Relaxed structures: LaPdGe2

Films of LaPdGe2 with (001) faces were cut to different thicknesses. Each has the bulk's composition, and bare surfaces. The in-plane lattice was held at the bulk's, and all atoms relaxed.

LaPdGe2 (Cmcm), relaxed in r2SCAN+D3(BJ):
{"group": "Cmcm", "cell": {"a": 4.377, "b": 17.375, "c": 4.377}, "sites": [["Ge", "4c", 0, 0.2503, 0.75], ["Ge", "4c", 0, 0.4635, 0.25], ["La", "4c", 0, 0.1074, 0.25], ["Pd", "4c", 0, 0.3219, 0.25]]}

The (001) surface of LaPdGe2 (Cmcm), 4.4 Å film, relaxed in r2SCAN:
8
Lattice="8.9934 -0.0108 0 -1.076 4.2766 0 0 0 15.1875" pbc="T T F"
Ge 4.268 1.074 6.446
Ge 0.043 2.285 6.53
Pd 2.484 2.899 6.543
La 6.102 3.809 6.684
La 1.815 0.457 8.503
Pd 5.434 1.367 8.645
Ge 7.874 1.981 8.658
Ge 3.65 3.192 8.741

The (001) surface of LaPdGe2 (Cmcm), 4.4 Å film, relaxed in PBEsol:
8
Lattice="8.9135 0.0003 0 -1.0613 4.2179 0 0 0 15.1875" pbc="T T F"
Ge 4.255 1.071 6.441
Ge 0.051 2.255 6.526
Pd 2.469 2.864 6.532
La 6.051 3.765 6.712
La 1.801 0.453 8.476
Pd 5.384 1.355 8.656
Ge 7.801 1.963 8.662
Ge 3.597 3.148 8.747

The (001) surface of LaPdGe2 (Cmcm), 4.4 Å film, relaxed in r2SCAN+D3(BJ):
8
Lattice="8.9599 -0.0027 0 -1.0682 4.2453 0 0 0 15.1875" pbc="T T F"
Ge 4.26 1.072 6.445
Ge 0.043 2.268 6.527
Pd 2.476 2.88 6.536
La 6.09 3.789 6.667
La 1.801 0.453 8.52
Pd 5.415 1.363 8.651
Ge 7.849 1.975 8.661
Ge 3.632 3.171 8.743

The (001) surface of LaPdGe2 (Cmcm), 6.6 Å film, relaxed in r2SCAN:
12
Lattice="8.9934 -0.0108 0 -1.076 4.2766 0 0 0 17.375" pbc="T T F"
Ge 4.244 1.068 6.377
Ge 0.001 2.274 6.523
La 6.11 3.811 6.545
Pd 2.485 2.899 6.628
La 1.78 0.448 8.688
Pd 5.434 1.367 8.688
Ge 7.857 1.977 8.688
Ge 3.792 3.228 8.688
Pd 2.485 2.899 10.747
La 6.11 3.811 10.83
Ge 0.001 2.274 10.852
Ge 4.244 1.068 10.998

The (001) surface of LaPdGe2 (Cmcm), 6.6 Å film, relaxed in PBEsol:
12
Lattice="8.9135 0.0003 0 -1.0613 4.2179 0 0 0 17.375" pbc="T T F"
Ge 4.21 1.059 6.393
Ge 0.01 2.245 6.51
Pd 2.451 2.859 6.619
La 6.07 3.77 6.589
La 1.775 0.447 8.688
Pd 5.392 1.357 8.688
Ge 7.798 1.962 8.688
Ge 3.733 3.182 8.688
Pd 2.451 2.859 10.756
La 6.07 3.77 10.786
Ge 0.01 2.245 10.865
Ge 4.21 1.059 10.982

The (001) surface of LaPdGe2 (Cmcm), 6.6 Å film, relaxed in r2SCAN+D3(BJ):
12
Lattice="8.9599 -0.0027 0 -1.0682 4.2453 0 0 0 17.375" pbc="T T F"
Ge 4.238 1.066 6.37
Ge 0.003 2.258 6.524
La 6.092 3.79 6.539
Pd 2.475 2.88 6.622
La 1.775 0.447 8.688
Pd 5.415 1.362 8.688
Ge 7.83 1.97 8.688
Ge 3.768 3.205 8.688
Pd 2.475 2.88 10.753
La 6.092 3.79 10.836
Ge 0.003 2.258 10.851
Ge 4.238 1.066 11.005

The (001) surface of LaPdGe2 (Cmcm), 8.8 Å film, relaxed in r2SCAN:
16
Lattice="8.9934 -0.0108 0 -1.076 4.2766 0 0 0 19.5625" pbc="T T F"
Ge 4.303 1.083 6.379
Pd 2.443 2.888 6.525
Ge -0.015 2.27 6.553
La 6.072 3.801 6.587
La 1.835 0.462 8.613
Ge 3.691 3.202 8.6
Pd 5.411 1.362 8.741
Ge 7.824 1.969 8.706
Pd 2.506 2.904 10.821
Ge 0.094 2.297 10.857
La 6.083 3.804 10.95
Ge 4.226 1.063 10.963
La 1.846 0.464 12.976
Pd 5.474 1.377 13.038
Ge 7.932 1.996 13.01
Ge 3.615 3.183 13.183

The (001) surface of LaPdGe2 (Cmcm), 8.8 Å film, relaxed in PBEsol:
16
Lattice="8.9135 0.0003 0 -1.0613 4.2179 0 0 0 19.5625" pbc="T T F"
Ge 4.267 1.074 6.399
Ge 0.004 2.243 6.543
Pd 2.427 2.853 6.542
La 6.024 3.758 6.63
La 1.819 0.458 8.634
Ge 3.661 3.164 8.625
Pd 5.38 1.354 8.741
Ge 7.768 1.954 8.701
Pd 2.472 2.864 10.821
Ge 4.191 1.054 10.938
Ge 0.084 2.264 10.862
La 6.034 3.761 10.929
La 1.828 0.46 12.933
Pd 5.425 1.365 13.021
Ge 7.849 1.975 13.019
Ge 3.585 3.144 13.164

The (001) surface of LaPdGe2 (Cmcm), 8.8 Å film, relaxed in r2SCAN+D3(BJ):
16
Lattice="8.9599 -0.0027 0 -1.0682 4.2453 0 0 0 19.5625" pbc="T T F"
Ge 4.29 1.079 6.384
Pd 2.434 2.869 6.525
Ge -0.014 2.254 6.556
La 6.056 3.781 6.587
La 1.824 0.459 8.621
Ge 3.678 3.182 8.602
Pd 5.395 1.358 8.744
Ge 7.799 1.962 8.708
Pd 2.496 2.885 10.818
Ge 0.093 2.28 10.854
La 6.068 3.784 10.941
Ge 4.214 1.06 10.961
La 1.836 0.462 12.975
Pd 5.458 1.373 13.037
Ge 7.906 1.989 13.007
Ge 3.602 3.163 13.178
